Relaxed structures: La3SbO3

In La3SbO3, one Sb atom in 4 was replaced by Si or Ge. All runs used one cell of 28 atoms, in which the atoms and the lattice relaxed.

La3SbO3 (P-1), relaxed in r2SCAN:
{"group": "P-1", "cell": {"a": 4.126, "b": 7.246, "c": 11.096, "alpha": 91.96, "beta": 100.71, "gamma": 106.54}, "sites": [["La", "2i", 0.2291, 0.357, 0.1011], ["La", "2i", 0.325, 0.2058, 0.4443], ["La", "2i", 0.4471, 0.1007, 0.7934], ["O", "2i", 0.1383, 0.0744, 0.2024], ["O", "2i", 0.2786, 0.9681, 0.5891], ["O", "2i", 0.351, 0.6903, 0.0116], ["Sb", "2i", 0.06, 0.4369, 0.683]]}

La3SbO3 (P-1), relaxed in PBEsol:
{"group": "P-1", "cell": {"a": 4.086, "b": 7.167, "c": 10.967, "alpha": 81.92, "beta": 79.26, "gamma": 73.44}, "sites": [["La", "2i", 0.1188, 0.2062, 0.5562], ["La", "2i", 0.1283, 0.6417, 0.1017], ["La", "2i", 0.3464, 0.1006, 0.2065], ["O", "2i", 0.0648, 0.0749, 0.7957], ["O", "2i", 0.3104, 0.968, 0.4111], ["O", "2i", 0.339, 0.3111, 0.0111], ["Sb", "2i", 0.3775, 0.5638, 0.6814]]}

La3SbO3 (P-1), relaxed in r2SCAN+D3(BJ):
{"group": "P-1", "cell": {"a": 4.117, "b": 7.212, "c": 11.038, "alpha": 91.91, "beta": 100.75, "gamma": 106.58}, "sites": [["La", "2i", 0.2296, 0.3578, 0.1014], ["La", "2i", 0.3257, 0.207, 0.4446], ["La", "2i", 0.4467, 0.0995, 0.794], ["O", "2i", 0.1389, 0.0751, 0.2028], ["O", "2i", 0.2782, 0.9673, 0.589], ["O", "2i", 0.3514, 0.6919, 0.0108], ["Sb", "2i", 0.0595, 0.4361, 0.6829]]}

Si substituting for Sb in La3SbO3 (P-1), 1 in 4, spin-polarized, relaxed in r2SCAN:
28
Lattice="-7.0063 2.0174 0.0051 0.0005 8.0711 -0.0005 -1.0325 -2.0172 -10.9419" pbc="T T T"
O -5.856 2.028 -10.808
O -5.858 6.044 -10.809
La -3.406 1.981 -9.79
La -3.436 6.093 -9.799
La -7.062 1.983 -8.662
O -1.318 2.019 -8.727
La -7.073 6.086 -8.658
O -1.346 6.052 -8.741
Si -4.652 0 -7.525
Sb -4.636 4.037 -7.43
O -0.812 -0.004 -6.449
O -0.841 4.04 -6.45
La -2.012 1.998 -6.112
La -2.032 6.074 -6.093
La -6.016 1.993 -4.881
La -6.04 6.077 -4.882
O -7.212 4.03 -4.493
O -7.238 8.077 -4.468
Sb -3.403 4.032 -3.494
Sb -3.403 8.074 -3.502
La -0.921 2.019 -2.276
O -6.694 2.013 -2.175
O -6.695 6.057 -2.196
La -0.934 6.053 -2.235
La -4.616 2.021 -1.082
La -4.604 6.051 -1.09
O -2.195 2.019 -0.161
O -2.225 6.052 -0.134

Si substituting for Sb in La3SbO3 (P-1), 1 in 4, spin-polarized, relaxed in PBEsol:
28
Lattice="-6.9314 1.9995 0.0079 0.0003 7.9986 -0.0004 -1.017 -1.9992 -10.8046" pbc="T T T"
O -5.778 2.01 -10.674
O -5.784 5.99 -10.676
La -3.377 1.965 -9.659
La -3.405 6.036 -9.666
La -6.985 1.967 -8.552
O -1.303 2.001 -8.597
O -1.332 5.997 -8.606
La -6.993 6.03 -8.547
Si -4.601 -0.001 -7.411
Sb -4.589 3.999 -7.319
O -0.798 -0.003 -6.366
O -0.828 4.003 -6.366
La -1.992 1.981 -6.04
La -2.009 6.019 -6.025
La -5.95 1.977 -4.807
La -5.971 6.022 -4.809
O -7.136 3.994 -4.434
O -7.165 8.004 -4.41
Sb -3.361 3.996 -3.466
Sb -3.362 8.003 -3.474
O -6.616 1.996 -2.175
La -0.912 2 -2.245
O -6.617 6.003 -2.193
La -0.923 5.999 -2.206
La -4.557 2.002 -1.075
La -4.546 5.997 -1.085
O -2.178 2.001 -0.152
O -2.208 5.998 -0.125

Si substituting for Sb in La3SbO3 (P-1), 1 in 4, spin-polarized, relaxed in r2SCAN+D3(BJ):
28
Lattice="-6.9798 2.0112 0.009 0.0005 8.0464 -0.0006 -1.0226 -2.0109 -10.8865" pbc="T T T"
O -5.833 2.022 -10.758
O -5.838 6.026 -10.76
La -3.392 1.975 -9.734
La -3.423 6.074 -9.74
O -1.309 2.013 -8.682
O -1.339 6.033 -8.693
La -7.034 1.977 -8.62
La -7.045 6.067 -8.614
Si -4.632 0.001 -7.474
Sb -4.619 4.023 -7.386
O -0.808 -0.004 -6.417
O -0.838 4.028 -6.416
La -2.008 1.991 -6.078
La -2.029 6.057 -6.061
La -5.984 1.986 -4.856
La -6.01 6.059 -4.855
O -7.179 4.017 -4.467
O -7.209 8.052 -4.44
Sb -3.384 4.019 -3.48
Sb -3.386 8.051 -3.489
La -0.911 2.012 -2.259
O -6.663 2.007 -2.166
O -6.665 6.039 -2.185
La -0.924 6.035 -2.217
La -4.592 2.014 -1.081
La -4.582 6.033 -1.089
O -2.178 2.013 -0.153
O -2.21 6.034 -0.124

Ge substituting for Sb in La3SbO3 (P-1), 1 in 4, spin-polarized, relaxed in r2SCAN:
28
Lattice="-7.0091 2.0187 0.0062 0.0003 8.0756 -0.0005 -1.0312 -2.0182 -10.9439" pbc="T T T"
O -5.858 2.03 -10.811
O -5.861 6.047 -10.812
La -3.406 1.984 -9.795
La -3.435 6.094 -9.803
La -7.068 1.986 -8.666
O -1.318 2.021 -8.73
La -7.077 6.088 -8.661
O -1.345 6.054 -8.745
Ge -4.651 0.001 -7.517
Sb -4.638 4.039 -7.432
O -0.812 -0.004 -6.451
O -0.84 4.042 -6.451
La -2.011 2 -6.111
La -2.031 6.077 -6.094
La -6.019 1.996 -4.881
La -6.042 6.079 -4.88
O -7.214 4.032 -4.491
O -7.24 8.082 -4.467
Sb -3.403 4.034 -3.493
Sb -3.404 8.079 -3.501
La -0.92 2.019 -2.274
O -6.695 2.015 -2.174
O -6.697 6.061 -2.196
La -0.932 6.057 -2.235
La -4.617 2.021 -1.081
La -4.607 6.054 -1.091
O -2.193 2.021 -0.159
O -2.224 6.055 -0.132

Ge substituting for Sb in La3SbO3 (P-1), 1 in 4, spin-polarized, relaxed in PBEsol:
28
Lattice="-6.9327 2.0013 0.0078 0.0001 8.0054 -0.0003 -1.0174 -2.001 -10.8057" pbc="T T T"
O -5.782 2.013 -10.675
O -5.787 5.994 -10.678
La -3.378 1.97 -9.665
La -3.403 6.038 -9.673
La -6.993 1.972 -8.556
O -1.305 2.004 -8.6
La -6.998 6.032 -8.551
O -1.331 6.001 -8.61
Ge -4.6 -0.001 -7.405
Sb -4.59 4.002 -7.322
O -0.799 -0.002 -6.367
O -0.826 4.006 -6.366
La -1.99 1.984 -6.038
La -2.006 6.022 -6.025
La -5.952 1.981 -4.805
La -5.973 6.025 -4.806
O -7.137 3.998 -4.433
O -7.164 8.011 -4.41
Sb -3.361 3.999 -3.465
Sb -3.361 8.01 -3.47
O -6.618 1.998 -2.174
La -0.913 2.002 -2.243
O -6.619 6.008 -2.194
La -0.922 6.004 -2.207
La -4.559 2.004 -1.072
La -4.548 6.002 -1.085
O -2.178 2.003 -0.151
O -2.208 6.002 -0.127

Ge substituting for Sb in La3SbO3 (P-1), 1 in 4, spin-polarized, relaxed in r2SCAN+D3(BJ):
28
Lattice="-6.9771 2.0132 0.0078 0.0004 8.0541 -0.0005 -1.024 -2.0129 -10.8881" pbc="T T T"
O -5.835 2.025 -10.76
O -5.84 6.031 -10.761
La -3.392 1.979 -9.74
La -3.421 6.078 -9.748
O -1.312 2.016 -8.683
O -1.341 6.038 -8.693
La -7.038 1.981 -8.623
La -7.046 6.071 -8.618
Ge -4.63 0.001 -7.475
Sb -4.619 4.028 -7.391
O -0.81 -0.003 -6.417
O -0.838 4.031 -6.417
La -2.008 1.995 -6.078
La -2.027 6.061 -6.063
La -5.984 1.99 -4.855
La -6.007 6.063 -4.855
O -7.177 4.021 -4.468
O -7.204 8.06 -4.443
Sb -3.383 4.023 -3.478
Sb -3.383 8.058 -3.484
La -0.911 2.014 -2.259
O -6.661 2.009 -2.168
O -6.662 6.045 -2.189
La -0.923 6.04 -2.22
La -4.592 2.016 -1.078
La -4.582 6.038 -1.089
O -2.177 2.015 -0.153
O -2.208 6.039 -0.126
